Relaxed structures: La6MoO12

Hydrostatic pressure was applied to La6MoO12. The atoms and the lattice relaxed at each pressure.

La6MoO12 (R-3), at 2 GPa, relaxed in r2SCAN:
{"group": "R-3", "cell": {"a": 10.244, "c": 9.887}, "sites": [["La", "18f", 0.0485, 0.2568, 0.6488], ["Mo", "3a", 0, 0, 0], ["O", "18f", 0.038, 0.2275, 0.4045], ["O", "18f", 0.0412, 0.1761, 0.8937]]}

La6MoO12 (R-3), at 2 GPa, relaxed in PBEsol:
{"group": "R-3", "cell": {"a": 10.155, "c": 9.814}, "sites": [["La", "18f", 0.0488, 0.2573, 0.6486], ["Mo", "3a", 0, 0, 0], ["O", "18f", 0.0388, 0.2278, 0.4049], ["O", "18f", 0.0411, 0.1776, 0.8934]]}

La6MoO12 (R-3), at 4 GPa, relaxed in r2SCAN:
{"group": "R-3", "cell": {"a": 10.198, "c": 9.84}, "sites": [["La", "18f", 0.0488, 0.2571, 0.6489], ["Mo", "3a", 0, 0, 0], ["O", "18f", 0.0384, 0.2274, 0.4044], ["O", "18f", 0.042, 0.1767, 0.8934]]}

La6MoO12 (R-3), at 4 GPa, relaxed in PBEsol:
{"group": "R-3", "cell": {"a": 10.11, "c": 9.767}, "sites": [["La", "18f", 0.0492, 0.2576, 0.6487], ["Mo", "3a", 0, 0, 0], ["O", "18f", 0.0393, 0.2276, 0.4048], ["O", "18f", 0.042, 0.1782, 0.8931]]}

La6MoO12 (R-3), at 6 GPa, relaxed in r2SCAN:
{"group": "R-3", "cell": {"a": 10.154, "c": 9.795}, "sites": [["La", "18f", 0.0491, 0.2573, 0.649], ["Mo", "3a", 0, 0, 0], ["O", "18f", 0.0389, 0.2272, 0.4043], ["O", "18f", 0.0427, 0.1773, 0.8931]]}

La6MoO12 (R-3), at 6 GPa, relaxed in PBEsol:
{"group": "R-3", "cell": {"a": 10.067, "c": 9.724}, "sites": [["La", "18f", 0.0495, 0.2579, 0.6488], ["Mo", "3a", 0, 0, 0], ["O", "18f", 0.0397, 0.2275, 0.4047], ["O", "18f", 0.0427, 0.1788, 0.8929]]}

La6MoO12 (R-3), at 8 GPa, relaxed in r2SCAN:
{"group": "R-3", "cell": {"a": 10.113, "c": 9.754}, "sites": [["La", "18f", 0.0494, 0.2576, 0.649], ["Mo", "3a", 0, 0, 0], ["O", "18f", 0.0393, 0.227, 0.4042], ["O", "18f", 0.0434, 0.1778, 0.8929]]}

La6MoO12 (R-3), at 8 GPa, relaxed in PBEsol:
{"group": "R-3", "cell": {"a": 10.027, "c": 9.683}, "sites": [["La", "18f", 0.0498, 0.2582, 0.6489], ["Mo", "3a", 0, 0, 0], ["O", "18f", 0.0401, 0.2273, 0.4046], ["O", "18f", 0.0434, 0.1793, 0.8926]]}
